Computed properties of Sr8N4O (F-43m)

The starting structure is a calculated one from the Alexandria database (agm006092623).

We optimised the atoms and lattice with plane-wave r2SCAN in our DFT code, keeping the symmetry. We then ran the hybrid HSE06 (our DFT code) and the hybrid HISS+SOC (our DFT code) on the result. For comparison we relaxed it with PBEsol (our DFT code).

Computing times, on virtual CPUs of a shared AMD EPYC server
Method | k-points | One run
r2SCAN (our DFT code) | 4×4×4 | 36 s on 1 CPU
r2SCAN (VASP) | 4×4×4 | not given
PBEsol (our DFT code) | 4×4×4 | 26 s on 1 CPU
mBEEF (VASP) | 4×4×4 | not given
rSCAN (VASP) | 4×4×4 | not given
HSE06 (our DFT code) | 2×2×2 | 38 s on 1 CPU
HISS+SOC (our DFT code) | 2×2×2 | 2.4 min on 2 CPUs
One run is the wall time to compute the 13-atom cell from scratch, at fixed geometry with those k-points, plus any analysis of its bands, orbitals and charges, which differs between methods. Semilocal runs correct the energies, forces and stresses of HSE06 (our DFT code) and HISS+SOC (our DFT code) for a coarse k-mesh, and a single run's time leaves them out.

HISS is a doubly range-separated hybrid on PBE, with exact exchange only at middle range. The HSE06 k-mesh is coarse, which can put its gap about 0.1 eV off.

The crystal is cubic (F-43m). Its primitive cell in extended XYZ format, in Å:
13
Lattice="0 5.473 5.473 5.473 0 5.473 5.473 5.473 0" pbc="T T T"
N 4.127 6.819 4.127
N 4.127 4.127 6.819
N 6.819 6.819 6.819
N 6.819 4.127 4.127
O 0 0 0
Sr 6.938 9.481 6.938
Sr 6.938 6.938 9.481
Sr 9.481 9.481 9.481
Sr 9.481 6.938 6.938
Sr 6.681 4.266 6.681
Sr 6.681 6.681 4.266
Sr 4.266 4.266 4.266
Sr 4.266 6.681 6.681

Band gap (eV): r2SCAN gives 0.58, HSE06 gives 0.86, PBEsol gives 0.30, HISS+SOC gives 0.98
Formation energy (eV/atom): r2SCAN gives −0.979, PBEsol gives −0.913
Volume per atom (Å³): r2SCAN gives 25.22, PBEsol gives 24.45
Bulk modulus (GPa): PBEsol gives 45
Harmonic-mean electron mass (m_e): r2SCAN gives 0.775, HSE06 gives 0.778, PBEsol gives 0.714, HISS+SOC gives 0.807
Harmonic-mean hole mass (m_e): r2SCAN gives 0.72, HSE06 gives 0.70, PBEsol gives 0.55, HISS+SOC gives 0.77
Shear modulus (GPa): PBEsol gives 18
Debye temperature from elasticity (K): PBEsol gives 243
Highest TO phonon at Γ (cm⁻¹): PBEsol gives 427

In r2SCAN the gap is indirect.

At 0 K, PBEsol finds no imaginary vibration at the zone centre.